Relaxed structures: TaMo7

Hydrostatic pressure was applied to TaMo7. The atoms and the lattice relaxed at each pressure.

TaMo7 (C2/m), relaxed in r2SCAN (VASP):
{"group": "C2/m", "cell": {"a": 5.503, "b": 8.964, "c": 5.489, "beta": 109.52}, "sites": [["Mo", "2b", 0, 0.5, 0], ["Mo", "2c", 0, 0, 0.5], ["Mo", "2d", 0, 0.5, 0.5], ["Mo", "8j", 0.248, 0.2481, 0.7493], ["Ta", "2a", 0, 0, 0]]}

TaMo7 (C2/m), relaxed in PBE (SIESTA):
{"group": "C2/m", "cell": {"a": 5.522, "b": 9.0, "c": 5.507, "beta": 109.48}, "sites": [["Mo", "2b", 0, 0.5, 0], ["Mo", "2c", 0, 0, 0.5], ["Mo", "2d", 0, 0.5, 0.5], ["Mo", "8j", 0.2481, 0.2482, 0.7493], ["Ta", "2a", 0, 0, 0]]}

TaMo7 (C2/m), at 4 GPa, relaxed in r2SCAN (VASP):
{"group": "C2/m", "cell": {"a": 5.475, "b": 8.922, "c": 5.461, "beta": 109.52}, "sites": [["Mo", "2b", 0, 0.5, 0], ["Mo", "2c", 0, 0, 0.5], ["Mo", "2d", 0, 0.5, 0.5], ["Mo", "8j", 0.248, 0.2481, 0.7493], ["Ta", "2a", 0, 0, 0]]}

TaMo7 (C2/m), at 4 GPa, relaxed in LDA (GPAW):
{"group": "C2/m", "cell": {"a": 5.395, "b": 8.794, "c": 5.376, "beta": 109.47}, "sites": [["Mo", "2b", 0, 0.5, 0], ["Mo", "2c", 0, 0, 0.5], ["Mo", "2d", 0, 0.5, 0.5], ["Mo", "8j", 0.2484, 0.2484, 0.7492], ["Ta", "2a", 0, 0, 0]]}

TaMo7 (C2/m), at 4 GPa, relaxed in PBE (SIESTA):
{"group": "C2/m", "cell": {"a": 5.494, "b": 8.955, "c": 5.48, "beta": 109.48}, "sites": [["Mo", "2b", 0, 0.5, 0], ["Mo", "2c", 0, 0, 0.5], ["Mo", "2d", 0, 0.5, 0.5], ["Mo", "8j", 0.2482, 0.2483, 0.7493], ["Ta", "2a", 0, 0, 0]]}

TaMo7 (C2/m), at 8 GPa, relaxed in r2SCAN (VASP):
{"group": "C2/m", "cell": {"a": 5.45, "b": 8.882, "c": 5.435, "beta": 109.51}, "sites": [["Mo", "2b", 0, 0.5, 0], ["Mo", "2c", 0, 0, 0.5], ["Mo", "2d", 0, 0.5, 0.5], ["Mo", "8j", 0.2481, 0.2481, 0.7493], ["Ta", "2a", 0, 0, 0]]}

TaMo7 (C2/m), at 8 GPa, relaxed in LDA (GPAW):
{"group": "C2/m", "cell": {"a": 5.372, "b": 8.756, "c": 5.352, "beta": 109.47}, "sites": [["Mo", "2b", 0, 0.5, 0], ["Mo", "2c", 0, 0, 0.5], ["Mo", "2d", 0, 0.5, 0.5], ["Mo", "8j", 0.2485, 0.2484, 0.7492], ["Ta", "2a", 0, 0, 0]]}

TaMo7 (C2/m), at 8 GPa, relaxed in PBE (SIESTA):
{"group": "C2/m", "cell": {"a": 5.469, "b": 8.914, "c": 5.453, "beta": 109.48}, "sites": [["Mo", "2b", 0, 0.5, 0], ["Mo", "2c", 0, 0, 0.5], ["Mo", "2d", 0, 0.5, 0.5], ["Mo", "8j", 0.2482, 0.2483, 0.7493], ["Ta", "2a", 0, 0, 0]]}

TaMo7 (C2/m), at 16 GPa, relaxed in r2SCAN (VASP):
{"group": "C2/m", "cell": {"a": 5.404, "b": 8.809, "c": 5.388, "beta": 109.49}, "sites": [["Mo", "2b", 0, 0.5, 0], ["Mo", "2c", 0, 0, 0.5], ["Mo", "2d", 0, 0.5, 0.5], ["Mo", "8j", 0.2481, 0.2482, 0.7493], ["Ta", "2a", 0, 0, 0]]}

TaMo7 (C2/m), at 16 GPa, relaxed in LDA (GPAW):
{"group": "C2/m", "cell": {"a": 5.328, "b": 8.686, "c": 5.309, "beta": 109.49}, "sites": [["Mo", "2b", 0, 0.5, 0], ["Mo", "2c", 0, 0, 0.5], ["Mo", "2d", 0, 0.5, 0.5], ["Mo", "8j", 0.2486, 0.2485, 0.7492], ["Ta", "2a", 0, 0, 0]]}

TaMo7 (C2/m), at 16 GPa, relaxed in PBE (SIESTA):
{"group": "C2/m", "cell": {"a": 5.421, "b": 8.838, "c": 5.404, "beta": 109.47}, "sites": [["Mo", "2b", 0, 0.5, 0], ["Mo", "2c", 0, 0, 0.5], ["Mo", "2d", 0, 0.5, 0.5], ["Mo", "8j", 0.2483, 0.2483, 0.7493], ["Ta", "2a", 0, 0, 0]]}
